Cd3HgZn2Se6 (Cm)

Cd3HgZn2Se6 was derived from Cd3HgZn2S6 (Cm; itself made from CdS by substitution) by replacing S by Se.

VASP relaxed the cell in r2SCAN, with PBE PAW potentials (Zn, Se, Cd, Hg), a 450 eV cutoff, Gaussian smearing of 0.02 eV. That geometry also served for the hybrid HSE06@PBE (GPAW). A copy was also relaxed with PBE (VASP).

Computing times, on virtual CPUs of a shared server
Method | k-points | One run
r2SCAN (VASP) | 6×6×3 | not given
r2SCAN (GPAW) | 6×6×3 | 22 min on 8 CPUs
PBE (VASP) | 6×6×3 | not given
LAK (VASP) | 6×6×3 | not given
HSE06@PBE (GPAW) | 4×4×2 | 8.7 min on 8 CPUs
One run is the wall time to compute the 12-atom cell from scratch, at fixed geometry with those k-points, plus any analysis of its bands, orbitals and charges, which differs between methods.

Spin-orbit coupling is left out of the properties listed below, though the crystal holds Hg.

The crystal is monoclinic (Cm). Its primitive cell in fractional coordinates:
a, b, c = 4.216, 8.13, 10.122 Å; α, β, γ = 105.23°, 90°, 105.03°
Se 0.2573 0.5146 0.4105
Se 0.9912 0.9824 0.3373
Se 0.9235 0.847 0.7182
Se 0.6601 0.3202 0.6763
Se 0.5993 0.1985 0.0894
Se 0.3188 0.6376 0.0175
Zn 0.1135 0.2269 0.2277
Zn 0.7748 0.5496 0.5518
Cd 0.3863 0.7727 0.2853
Cd 0.0573 0.1147 0.6046
Cd 0.7182 0.4364 0.9466
Hg 0.4456 0.8913 0.8887

At 0 K, the machine-learned potential PET-OMAD-S finds no imaginary vibration in a supercell of 24 atoms.

Property | r2SCAN | HSE06@PBE | PBE
Band gap (eV) | 0.79 | 1.17 | 0.28
Formation energy (eV/atom) | −0.676 | n/a | −0.559
Volume per atom (Å³) | 26.87 | n/a | 27.81
Harmonic-mean electron mass (m_e) | 0.083 | n/a | n/a
Harmonic-mean hole mass (m_e) | 0.22 | n/a | n/a

In r2SCAN the gap is direct; the valence edge is mainly Se p; the conduction edge is mainly Se s, Zn s and Hg s.